Crystal record: Ca2Ga3Si (Cm)

Ca2Ga3Si was built from Ca2Ga3Al (Cm) by replacing Al by Si.

How was it computed?
r2SCAN: meta-GGA DFT, gave the structure
HSE06: hybrid DFT, relaxed for itself

Computing times, on virtual CPUs of a shared AMD EPYC server
Method | k-points | One run
r2SCAN | 10×10×7 | 3 min on 1 CPU
r2SCAN+D3(BJ) | 10×10×7 | 1.8 min on 1 CPU
HSE06 | 8×8×6 | 74 s on 6 CPUs
One run is the wall time to compute the 6-atom cell from scratch, at fixed geometry with those k-points, plus any analysis of its bands, orbitals and charges, which differs between methods.

The plasma energy is the unscreened one, from the bands' slopes on the Fermi surface, which was sampled on a fine grid of its own, and not on the k-mesh. It is not the plasmon's energy, which is shifted by transitions between bands. Among metals that have been measured, Drude fits to optical data mostly come within 10% of such values for simple and noble metals. They are up to about 40% lower for transition metals and their compounds, and lower still for strongly correlated ones. The mean over directions is a root mean square. The resistivity is only the part that phonons cause in a perfect, ordered crystal, by the Boltzmann equation with harmonic phonons and no thermal expansion. In tests, half of 74 compounds measured 1.1 to 2 times r2SCAN's value, or 1.2 to 2.1 times PBEsol's, in part from their defects. A quarter measured more, carbides often several times as much, and a few about a third less than was computed. The mean over directions is the inverse of the mean conductivity, and is near a polycrystal's value. HSE06 tends to make a metal's bands too wide and its moments too large, so a GGA is often nearer to measurement.

Where are the atoms?
data_Ca2Ga3Si
_symmetry_space_group_name_H-M 'Cm'
_symmetry_Int_Tables_number 8
_cell_length_a 10.752
_cell_length_b 4.29
_cell_length_c 7.076
_cell_angle_alpha 90
_cell_angle_beta 130.31
_cell_angle_gamma 90
loop_
_atom_site_label
_atom_site_fract_x
_atom_site_fract_y
_atom_site_fract_z
Si1 0.7004 0 0.9993
Ca1 0.9841 0 0.9852
Ca2 0.1084 0 0.6061
Ga1 0.3797 0 0.2037
Ga2 0.3892 0 0.587
Ga3 0.7161 0 0.384

What does the calculation predict?
Formation energy (eV/atom): r2SCAN gives −0.488, HSE06 gives −0.430
Volume per atom (Å³): r2SCAN gives 20.74, HSE06 gives 21.06
Resistivity from phonons at 300 K (mean over directions), in μΩ cm: r2SCAN gives 53.9
Drude plasma energy (mean over directions), in eV: r2SCAN gives 3.74

It has no band gap in r2SCAN. It has none in HSE06 either.

What is known of its stability?
At 0 K, r2SCAN finds no imaginary vibration in a supercell of 108 atoms.